Relaxed structures: SrTaO3

In SrTaO3, every Sr atom was replaced by Ca or Ba. Each began in the structure of SrTaO3, and the atoms and the lattice relaxed within its symmetry.

SrTaO3 (Imma), relaxed in PBEsol (our DFT code):
{"group": "Imma", "cell": {"a": 5.669, "b": 8.012, "c": 5.69}, "sites": [["O", "4e", 0, 0.25, 0.9652], ["O", "8g", 0.25, 0.0178, 0.25], ["Sr", "4e", 0, 0.25, 0.4987], ["Ta", "4a", 0, 0, 0]]}

SrTaO3 (Imma), relaxed in AM05 (VASP):
{"group": "Imma", "cell": {"a": 5.683, "b": 8.034, "c": 5.695}, "sites": [["O", "4e", 0, 0.25, 0.9732], ["O", "8g", 0.25, 0.0136, 0.25], ["Sr", "4e", 0, 0.25, 0.4994], ["Ta", "4a", 0, 0, 0]]}

SrTaO3 (Imma), relaxed in GAM (VASP):
{"group": "Imma", "cell": {"a": 5.756, "b": 8.138, "c": 5.765}, "sites": [["O", "4e", 0, 0.25, 0.9752], ["O", "8g", 0.25, 0.0125, 0.25], ["Sr", "4e", 0, 0.25, 0.4999], ["Ta", "4a", 0, 0, 0]]}

SrTaO3 (Imma), relaxed in r2SCAN+rVV10 (our DFT code):
{"group": "Imma", "cell": {"a": 5.674, "b": 8.022, "c": 5.697}, "sites": [["O", "4e", 0, 0.25, 0.967], ["O", "8g", 0.25, 0.0168, 0.25], ["Sr", "4e", 0, 0.25, 0.4991], ["Ta", "4a", 0, 0, 0]]}

SrTaO3 (Imma), relaxed in HSEsol (our DFT code):
{"group": "Imma", "cell": {"a": 5.645, "b": 7.981, "c": 5.656}, "sites": [["O", "4e", 0, 0.25, 0.9749], ["O", "8g", 0.25, 0.0127, 0.25], ["Sr", "4e", 0, 0.25, 0.4995], ["Ta", "4a", 0, 0, 0]]}

SrTaO3 (Imma), relaxed in HSE06 (our DFT code):
{"group": "Imma", "cell": {"a": 5.689, "b": 8.044, "c": 5.695}, "sites": [["O", "4e", 0, 0.25, 0.9821], ["O", "8g", 0.25, 0.009, 0.25], ["Sr", "4e", 0, 0.25, 0.4998], ["Ta", "4a", 0, 0, 0]]}

SrTaO3 (Imma), relaxed in LDA (SIESTA):
{"group": "Imma", "cell": {"a": 5.612, "b": 7.937, "c": 5.637}, "sites": [["O", "4e", 0, 0.25, 0.9665], ["O", "8g", 0.25, 0.0171, 0.25], ["Sr", "4e", 0, 0.25, 0.499], ["Ta", "4a", 0, 0, 0]]}

CaTaO3 (Imma), relaxed in r2SCAN (our DFT code):
{"group": "Imma", "cell": {"a": 5.608, "b": 7.835, "c": 5.608}, "sites": [["Ca", "4e", 0, 0.25, 0.4824], ["O", "4e", 0, 0.25, 0.9087], ["O", "8g", 0.25, 0.0499, 0.25], ["Ta", "4a", 0, 0, 0]]}

CaTaO3 (Imma), relaxed in PBEsol (our DFT code):
{"group": "Imma", "cell": {"a": 5.597, "b": 7.807, "c": 5.585}, "sites": [["Ca", "4e", 0, 0.25, 0.4808], ["O", "4e", 0, 0.25, 0.9074], ["O", "8g", 0.25, 0.0508, 0.25], ["Ta", "4a", 0, 0, 0]]}

CaTaO3 (Imma), relaxed in GAM (VASP):
{"group": "Imma", "cell": {"a": 5.687, "b": 7.929, "c": 5.639}, "sites": [["Ca", "4e", 0, 0.25, 0.481], ["O", "4e", 0, 0.25, 0.9084], ["O", "8g", 0.25, 0.0499, 0.25], ["Ta", "4a", 0, 0, 0]]}

CaTaO3 (Imma), relaxed in r2SCAN+rVV10 (our DFT code):
{"group": "Imma", "cell": {"a": 5.586, "b": 7.81, "c": 5.603}, "sites": [["Ca", "4e", 0, 0.25, 0.4827], ["O", "4e", 0, 0.25, 0.9074], ["O", "8g", 0.25, 0.0507, 0.25], ["Ta", "4a", 0, 0, 0]]}

CaTaO3 (Imma), relaxed in HSEsol (our DFT code):
{"group": "Imma", "cell": {"a": 5.556, "b": 7.776, "c": 5.574}, "sites": [["Ca", "4e", 0, 0.25, 0.4826], ["O", "4e", 0, 0.25, 0.91], ["O", "8g", 0.25, 0.0492, 0.25], ["Ta", "4a", 0, 0, 0]]}

CaTaO3 (Imma), relaxed in HSE06 (our DFT code):
{"group": "Imma", "cell": {"a": 5.599, "b": 7.838, "c": 5.609}, "sites": [["Ca", "4e", 0, 0.25, 0.4831], ["O", "4e", 0, 0.25, 0.912], ["O", "8g", 0.25, 0.048, 0.25], ["Ta", "4a", 0, 0, 0]]}

CaTaO3 (Imma), relaxed in LDA (SIESTA):
{"group": "Imma", "cell": {"a": 5.522, "b": 7.729, "c": 5.554}, "sites": [["Ca", "4e", 0, 0.25, 0.4827], ["O", "4e", 0, 0.25, 0.9071], ["O", "8g", 0.25, 0.0512, 0.25], ["Ta", "4a", 0, 0, 0]]}

BaTaO3 (Pm-3m), relaxed in GAM (VASP):
{"group": "Pm-3m", "cell": {"a": 4.139}, "sites": [["Ba", "1b", 0.5, 0.5, 0.5], ["O", "3d", 0, 0, 0.5], ["Ta", "1a", 0, 0, 0]]}

BaTaO3 (Pm-3m), relaxed in HSEsol (our DFT code):
{"group": "Pm-3m", "cell": {"a": 4.051}, "sites": [["Ba", "1b", 0.5, 0.5, 0.5], ["O", "3d", 0, 0, 0.5], ["Ta", "1a", 0, 0, 0]]}

BaTaO3 (Cmmm), held on the lattice of SrTaO3, relaxed in r2SCAN (our DFT code):
{"group": "Cmmm", "cell": {"a": 5.691, "b": 5.709, "c": 4.023}, "sites": [["Ba", "2c", 0, 0.5, 0.5], ["O", "2d", 0, 0, 0.5], ["O", "4e", 0.25, 0.25, 0], ["Ta", "2a", 0, 0, 0]]}

BaTaO3 (Cmmm), held on the lattice of SrTaO3, relaxed in PBEsol (our DFT code):
{"group": "Cmmm", "cell": {"a": 5.669, "b": 5.69, "c": 4.006}, "sites": [["Ba", "2c", 0, 0.5, 0.5], ["O", "2d", 0, 0, 0.5], ["O", "4e", 0.25, 0.25, 0], ["Ta", "2a", 0, 0, 0]]}

BaTaO3 (Cmmm), held on the lattice of SrTaO3, relaxed in GAM (VASP):
{"group": "Cmmm", "cell": {"a": 5.756, "b": 5.765, "c": 4.069}, "sites": [["Ba", "2c", 0, 0.5, 0.5], ["O", "2d", 0, 0, 0.5], ["O", "4e", 0.25, 0.25, 0], ["Ta", "2a", 0, 0, 0]]}

BaTaO3 (Cmmm), held on the lattice of SrTaO3, relaxed in r2SCAN+rVV10 (our DFT code):
{"group": "Cmmm", "cell": {"a": 5.676, "b": 5.695, "c": 4.011}, "sites": [["Ba", "2c", 0, 0.5, 0.5], ["O", "2d", 0, 0, 0.5], ["O", "4e", 0.25, 0.25, 0], ["Ta", "2a", 0, 0, 0]]}

BaTaO3 (Cmmm), held on the lattice of SrTaO3, relaxed in HSEsol (our DFT code):
{"group": "Cmmm", "cell": {"a": 5.646, "b": 5.656, "c": 3.99}, "sites": [["Ba", "2c", 0, 0.5, 0.5], ["O", "2d", 0, 0, 0.5], ["O", "4e", 0.25, 0.25, 0], ["Ta", "2a", 0, 0, 0]]}

BaTaO3 (Cmmm), held on the lattice of SrTaO3, relaxed in HSE06 (our DFT code):
{"group": "Cmmm", "cell": {"a": 5.688, "b": 5.695, "c": 4.022}, "sites": [["Ba", "2c", 0, 0.5, 0.5], ["O", "2d", 0, 0, 0.5], ["O", "4e", 0.25, 0.25, 0], ["Ta", "2a", 0, 0, 0]]}

BaTaO3 (Cmmm), held on the lattice of SrTaO3, relaxed in LDA (SIESTA):
{"group": "Cmmm", "cell": {"a": 5.612, "b": 5.638, "c": 3.969}, "sites": [["Ba", "2c", 0, 0.5, 0.5], ["O", "2d", 0, 0, 0.5], ["O", "4e", 0.25, 0.25, 0], ["Ta", "2a", 0, 0, 0]]}
